Relaxed structures: BaFeO3

One point defect at a time was put into BaFeO3: O vacancy (site 1 of 2); Fe vacancy (site 1 of 2); Ba vacancy (site 2 of 2). The perfect cell has 30 atoms. Its lattice was held, and the atoms relaxed.

BaFeO3 (P63/mmc), spin-polarized, relaxed in r2SCAN+rVV10:
{"group": "P6_3/mmc", "cell": {"a": 5.602, "c": 13.614}, "sites": [["Ba", "2b", 0, 0, 0.25], ["Ba", "4f", "1/3", "2/3", 0.0907], ["Fe", "2a", 0, 0, 0], ["Fe", "4f", "1/3", "2/3", 0.6561], ["O", "6h", 0.0422, 0.5211, 0.75], ["O", "12k", 0.1722, 0.3443, 0.5833]]}

A neutral O vacancy (site 1 of 2) in BaFeO3 (P63/mmc), 30-atom cell, spin-polarized, relaxed in r2SCAN:
{"group": "Amm2", "cell": {"a": 13.664, "b": 5.625, "c": 9.743}, "sites": [["Ba", "2a", 0, 0, 0.001], ["Ba", "2b", 0.5, 0, 0.9993], ["Ba", "4c", 0.1689, 0, 0.3306], ["Ba", "4c", 0.3442, 0, 0.6667], ["Fe", "4c", 0.1006, 0, 0.6753], ["Fe", "4c", 0.2564, 0, 0.0002], ["Fe", "4c", 0.4083, 0, 0.3336], ["O", "2b", 0.5, 0, 0.4781], ["O", "4c", 0.1685, 0, 0.8426], ["O", "4c", 0.3304, 0, 0.1703], ["O", "4d", 0, 0.219, 0.7268], ["O", "4e", 0.5, 0.2179, 0.2593], ["O", "8f", 0.1631, 0.2356, 0.5833], ["O", "8f", 0.3343, 0.2416, 0.4145]]}

A neutral O vacancy (site 1 of 2) in BaFeO3 (P63/mmc), 30-atom cell, spin-polarized, relaxed in PBEsol:
{"group": "Amm2", "cell": {"a": 13.559, "b": 5.575, "c": 9.656}, "sites": [["Ba", "2a", 0, 0, 0.0058], ["Ba", "2b", 0.5, 0, 0.9968], ["Ba", "4c", 0.1669, 0, 0.3309], ["Ba", "4c", 0.3416, 0, 0.6641], ["Fe", "4c", 0.0952, 0, 0.6766], ["Fe", "4c", 0.2532, 0, 0.997], ["Fe", "4c", 0.4074, 0, 0.3304], ["O", "2b", 0.5, 0, 0.4761], ["O", "4c", 0.1695, 0, 0.8411], ["O", "4c", 0.3284, 0, 0.1672], ["O", "4d", 0, 0.2215, 0.7434], ["O", "4e", 0.5, 0.2209, 0.2554], ["O", "8f", 0.16, 0.2363, 0.5835], ["O", "8f", 0.3325, 0.2441, 0.4139]]}

A neutral O vacancy (site 1 of 2) in BaFeO3 (P63/mmc), 30-atom cell, spin-polarized, relaxed in r2SCAN+rVV10:
{"group": "Amm2", "cell": {"a": 13.614, "b": 5.602, "c": 9.703}, "sites": [["Ba", "2a", 0, 0, 0.0004], ["Ba", "2b", 0.5, 0, 0.9994], ["Ba", "4c", 0.1682, 0, 0.3305], ["Ba", "4c", 0.3442, 0, 0.6669], ["Fe", "4c", 0.1004, 0, 0.6751], ["Fe", "4c", 0.2561, 0, 0.0004], ["Fe", "4c", 0.4082, 0, 0.3337], ["O", "2b", 0.5, 0, 0.4789], ["O", "4c", 0.1687, 0, 0.8419], ["O", "4c", 0.3304, 0, 0.1708], ["O", "4d", 0, 0.2207, 0.7277], ["O", "4e", 0.5, 0.2191, 0.2589], ["O", "8f", 0.1632, 0.2363, 0.5826], ["O", "8f", 0.3342, 0.2418, 0.4147]]}

A neutral Fe vacancy (site 1 of 2) in BaFeO3 (P63/mmc), 30-atom cell, spin-polarized, relaxed in r2SCAN:
{"group": "P-3m1", "cell": {"a": 5.625, "c": 13.664}, "sites": [["Ba", "2c", 0, 0, 0.2457], ["Ba", "2d", "1/3", "2/3", 0.0823], ["Ba", "2d", "1/3", "2/3", 0.4093], ["Fe", "1b", 0, 0, 0.5], ["Fe", "2d", "1/3", "2/3", 0.6555], ["Fe", "2d", "1/3", "2/3", 0.8445], ["O", "6i", 0.0408, 0.5204, 0.7417], ["O", "6i", 0.1707, 0.3414, 0.5807], ["O", "6i", 0.181, 0.362, 0.9062]]}

A neutral Fe vacancy (site 1 of 2) in BaFeO3 (P63/mmc), 30-atom cell, spin-polarized, relaxed in PBEsol:
{"group": "P-3m1", "cell": {"a": 5.575, "c": 13.559}, "sites": [["Ba", "2c", 0, 0, 0.2466], ["Ba", "2d", "1/3", "2/3", 0.0791], ["Ba", "2d", "1/3", "2/3", 0.4102], ["Fe", "1b", 0, 0, 0.5], ["Fe", "2d", "1/3", "2/3", 0.6533], ["Fe", "2d", "1/3", "2/3", 0.8422], ["O", "6i", 0.0405, 0.5203, 0.7381], ["O", "6i", 0.1642, 0.3285, 0.5776], ["O", "6i", 0.1797, 0.3595, 0.9052]]}

A neutral Fe vacancy (site 1 of 2) in BaFeO3 (P63/mmc), 30-atom cell, spin-polarized, relaxed in r2SCAN+rVV10:
{"group": "P-3m1", "cell": {"a": 5.602, "c": 13.614}, "sites": [["Ba", "2c", 0, 0, 0.2456], ["Ba", "2d", "1/3", "2/3", 0.083], ["Ba", "2d", "1/3", "2/3", 0.4092], ["Fe", "1b", 0, 0, 0.5], ["Fe", "2d", "1/3", "2/3", 0.6559], ["Fe", "2d", "1/3", "2/3", 0.8454], ["O", "6i", 0.0395, 0.5197, 0.7424], ["O", "6i", 0.1705, 0.341, 0.5809], ["O", "6i", 0.1803, 0.3607, 0.9072]]}

A neutral Ba vacancy (site 2 of 2) in BaFeO3 (P63/mmc), 30-atom cell, spin-polarized, relaxed in r2SCAN:
29
Lattice="5.625 0 0 -2.8125 4.8713 0 0 0 13.6639" pbc="T T T"
Fe 0 0 0.138
O 1.46 0.843 1.141
O 4.164 0.843 1.141
O 2.812 3.185 1.141
Fe 2.812 1.624 2.089
Ba 0 0 3.334
O 2.812 0.237 3.444
O 1.612 2.317 3.444
O 4.013 2.317 3.444
Fe 2.812 1.624 4.667
Ba 0 3.248 5.547
O 1.446 0.835 5.7
O 4.179 0.835 5.7
O 2.812 3.202 5.7
Fe 0 0 6.806
O 0 1.682 7.97
O -1.355 4.03 7.97
O 1.355 4.03 7.97
Ba 2.812 1.624 8.069
Fe 0 3.248 8.993
O -1.221 2.543 10.231
O 1.221 2.543 10.231
O 0 4.657 10.231
Ba 0 0 10.258
Fe 0 3.248 11.618
Ba 2.812 1.624 12.522
O 0 1.671 12.466
O -1.365 4.036 12.466
O 1.365 4.036 12.466

A neutral Ba vacancy (site 2 of 2) in BaFeO3 (P63/mmc), 30-atom cell, spin-polarized, relaxed in PBEsol:
29
Lattice="5.5751 0 0 -2.7876 4.8282 0 0 0 13.5586" pbc="T T T"
Fe 0 0 0.101
O 1.409 0.814 1.102
O 4.166 0.814 1.102
O 2.788 3.201 1.102
Fe 2.788 1.609 2.063
Ba 0 0 3.291
O 2.788 0.224 3.388
O 1.588 2.302 3.388
O 3.987 2.302 3.388
Fe 2.788 1.609 4.62
Ba 0 3.219 5.503
O 1.425 0.823 5.658
O 4.15 0.823 5.658
O 2.788 3.183 5.658
Fe 0 0 6.753
O 0 1.658 7.912
O -1.351 3.999 7.912
O 1.351 3.999 7.912
Ba 2.788 1.609 8
Fe 0 3.219 8.936
Ba 0 0 10.178
O -1.219 2.515 10.191
O 1.219 2.515 10.191
O 0 4.627 10.191
Fe 0 3.219 11.555
O 0 1.62 12.402
Ba 2.788 1.609 12.416
O -1.385 4.018 12.402
O 1.385 4.018 12.402

A neutral Ba vacancy (site 2 of 2) in BaFeO3 (P63/mmc), 30-atom cell, spin-polarized, relaxed in r2SCAN+rVV10:
29
Lattice="5.6021 0 0 -2.801 4.8515 0 0 0 13.6144" pbc="T T T"
Fe 0 0 0.13
O 1.453 0.839 1.134
O 4.149 0.839 1.134
O 2.801 3.173 1.134
Fe 2.801 1.617 2.077
Ba 0 0 3.322
O 2.801 0.229 3.43
O 1.599 2.311 3.43
O 4.003 2.311 3.43
Fe 2.801 1.617 4.649
Ba 0 3.234 5.523
O 1.439 0.831 5.681
O 4.163 0.831 5.681
O 2.801 3.19 5.681
Fe 0 0 6.781
O 0 1.674 7.941
O -1.351 4.014 7.941
O 1.351 4.014 7.941
Ba 2.801 1.617 8.042
Fe 0 3.234 8.961
Ba 0 0 10.22
O -1.222 2.529 10.197
O 1.222 2.529 10.197
O 0 4.645 10.197
Fe 0 3.234 11.578
O 0 1.66 12.427
O -1.363 4.021 12.427
O 1.363 4.021 12.427
Ba 2.801 1.617 12.468
